Relaxed structures: Ar

Hydrostatic pressure was applied to Ar. The atoms and the lattice relaxed at each pressure.

Ar (Pm-3n), relaxed in HSE06+D3 (VASP) (doubtful: two programs disagree under rVV10):
{"group": "Pm-3n", "cell": {"a": 7.127}, "sites": [["Ar", "2a", 0, 0, 0], ["Ar", "6c", 0, 0.5, 0.25]]}

Ar (Pm-3n), relaxed in rVV10 (our DFT code) (doubtful: two programs disagree under rVV10):
{"group": "Pm-3n", "cell": {"a": 6.652}, "sites": [["Ar", "2a", 0, 0, 0], ["Ar", "6c", 0, 0.5, 0.25]]}

Ar (Pm-3n), relaxed in LDA (GPAW):
{"group": "Pm-3n", "cell": {"a": 6.226}, "sites": [["Ar", "2a", 0, 0, 0], ["Ar", "6c", 0, 0.5, 0.25]]}

Ar (Pm-3n), relaxed in vdW-DF2 (VASP):
{"group": "Pm-3n", "cell": {"a": 6.614}, "sites": [["Ar", "2a", 0, 0, 0], ["Ar", "6c", 0, 0.5, 0.25]]}

Ar (Pm-3n), at 1.5 GPa, relaxed in HSE06+D3 (VASP) (doubtful: two programs disagree under rVV10):
{"group": "Pm-3n", "cell": {"a": 6.417}, "sites": [["Ar", "2a", 0, 0, 0], ["Ar", "6c", 0, 0.5, 0.25]]}

Ar (Pm-3n), at 1.5 GPa, relaxed in rVV10 (our DFT code) (doubtful: two programs disagree under rVV10):
{"group": "Pm-3n", "cell": {"a": 6.23}, "sites": [["Ar", "2a", 0, 0, 0], ["Ar", "6c", 0, 0.5, 0.25]]}

Ar (Pm-3n), at 1.5 GPa, relaxed in r2SCAN+D3(BJ) (our DFT code) (doubtful: two programs disagree under rVV10):
{"group": "Pm-3n", "cell": {"a": 6.285}, "sites": [["Ar", "2a", 0, 0, 0], ["Ar", "6c", 0, 0.5, 0.25]]}

Ar (Pm-3n), at 1.5 GPa, relaxed in LDA (GPAW):
{"group": "Pm-3n", "cell": {"a": 5.978}, "sites": [["Ar", "2a", 0, 0, 0], ["Ar", "6c", 0, 0.5, 0.25]]}

Ar (Pm-3n), at 1.5 GPa, relaxed in vdW-DF2 (VASP):
{"group": "Pm-3n", "cell": {"a": 6.28}, "sites": [["Ar", "2a", 0, 0, 0], ["Ar", "6c", 0, 0.5, 0.25]]}

Ar (Pm-3n), at 3 GPa, relaxed in HSE06+D3 (VASP):
{"group": "Pm-3n", "cell": {"a": 6.18}, "sites": [["Ar", "2a", 0, 0, 0], ["Ar", "6c", 0, 0.5, 0.25]]}

Ar (Pm-3n), at 3 GPa, relaxed in rVV10 (our DFT code):
{"group": "Pm-3n", "cell": {"a": 6.043}, "sites": [["Ar", "2a", 0, 0, 0], ["Ar", "6c", 0, 0.5, 0.25]]}

Ar (Pm-3n), at 3 GPa, relaxed in r2SCAN+D3(BJ) (our DFT code):
{"group": "Pm-3n", "cell": {"a": 6.076}, "sites": [["Ar", "2a", 0, 0, 0], ["Ar", "6c", 0, 0.5, 0.25]]}

Ar (Pm-3n), at 3 GPa, relaxed in LDA (GPAW):
{"group": "Pm-3n", "cell": {"a": 5.836}, "sites": [["Ar", "2a", 0, 0, 0], ["Ar", "6c", 0, 0.5, 0.25]]}

Ar (Pm-3n), at 3 GPa, relaxed in vdW-DF2 (VASP):
{"group": "Pm-3n", "cell": {"a": 6.103}, "sites": [["Ar", "2a", 0, 0, 0], ["Ar", "6c", 0, 0.5, 0.25]]}

Ar (Pm-3n), at 6 GPa, relaxed in HSE06+D3 (VASP):
{"group": "Pm-3n", "cell": {"a": 5.907}, "sites": [["Ar", "2a", 0, 0, 0], ["Ar", "6c", 0, 0.5, 0.25]]}

Ar (Pm-3n), at 6 GPa, relaxed in rVV10 (our DFT code):
{"group": "Pm-3n", "cell": {"a": 5.824}, "sites": [["Ar", "2a", 0, 0, 0], ["Ar", "6c", 0, 0.5, 0.25]]}

Ar (Pm-3n), at 6 GPa, relaxed in r2SCAN+D3(BJ) (our DFT code):
{"group": "Pm-3n", "cell": {"a": 5.839}, "sites": [["Ar", "2a", 0, 0, 0], ["Ar", "6c", 0, 0.5, 0.25]]}

Ar (Pm-3n), at 6 GPa, relaxed in LDA (GPAW):
{"group": "Pm-3n", "cell": {"a": 5.654}, "sites": [["Ar", "2a", 0, 0, 0], ["Ar", "6c", 0, 0.5, 0.25]]}

Ar (Pm-3n), at 6 GPa, relaxed in vdW-DF2 (VASP):
{"group": "Pm-3n", "cell": {"a": 5.887}, "sites": [["Ar", "2a", 0, 0, 0], ["Ar", "6c", 0, 0.5, 0.25]]}
